Relaxed structures: ScPd5Zn4

Films of ScPd5Zn4 were cut with (110) or (101) faces. Each has the bulk's composition, and bare surfaces. Indices refer to the conventional cell of the ordered crystal (P4/mmm). On the cubic axes of the simpler crystal in which Sc and Zn aren't told apart, (110) is of the type {110} and (101) is of the type {510}. The in-plane lattice was held at the bulk's, and all atoms relaxed.

The (101) surface of ScPd5Zn4 (P4/mmm), 9.3 Å film, relaxed in r2SCAN:
30
Lattice="14.8072 0 0 0 3.1894 0 0 0 21.683" pbc="T T F"
Pd 1.279 1.595 6.54
Zn 8.223 0 6.85
Zn 11.107 0 7.24
Pd 3.947 1.595 7.35
Sc 14.225 0 7.486
Pd 6.631 1.595 7.936
Zn 2.238 0 8.367
Pd 9.495 1.595 8.409
Pd 12.368 1.595 8.806
Zn 4.907 0 9.074
Pd 0.425 1.595 9.557
Zn 7.744 0 9.667
Zn 10.602 0 10.207
Pd 3.154 1.595 10.31
Sc 13.43 0 10.842
Pd 6.027 1.595 10.842
Pd 8.9 1.595 11.373
Zn 1.451 0 11.476
Zn 4.309 0 12.016
Pd 11.628 1.595 12.126
Zn 7.146 0 12.609
Pd 14.493 1.595 12.877
Zn 9.816 0 13.316
Pd 2.558 1.595 13.274
Pd 5.422 1.595 13.747
Sc 12.635 0 14.197
Pd 8.107 1.595 14.333
Zn 0.946 0 14.443
Zn 3.83 0 14.833
Pd 10.774 1.595 15.143

The (101) surface of ScPd5Zn4 (P4/mmm), 9.3 Å film, relaxed in PBEsol:
30
Lattice="14.7034 0 0 0 3.1706 0 0 0 21.683" pbc="T T F"
Pd 1.273 1.585 6.578
Zn 8.171 0 6.858
Zn 11.033 0 7.248
Pd 3.918 1.585 7.361
Sc 14.123 0 7.5
Pd 6.581 1.585 7.946
Zn 2.221 0 8.391
Pd 9.431 1.585 8.43
Pd 12.281 1.585 8.829
Zn 4.87 0 9.084
Pd 0.415 1.585 9.556
Zn 7.689 0 9.667
Zn 10.539 0 10.214
Pd 3.13 1.585 10.317
Sc 13.336 0 10.842
Pd 5.984 1.585 10.842
Pd 8.839 1.585 11.366
Zn 1.43 0 11.469
Zn 4.279 0 12.016
Pd 11.553 1.585 12.127
Zn 7.099 0 12.599
Pd 14.391 1.585 12.854
Zn 9.747 0 13.292
Pd 2.538 1.585 13.253
Pd 5.387 1.585 13.737
Sc 12.549 0 14.183
Pd 8.051 1.585 14.322
Zn 0.936 0 14.435
Zn 3.798 0 14.825
Pd 10.696 1.585 15.105
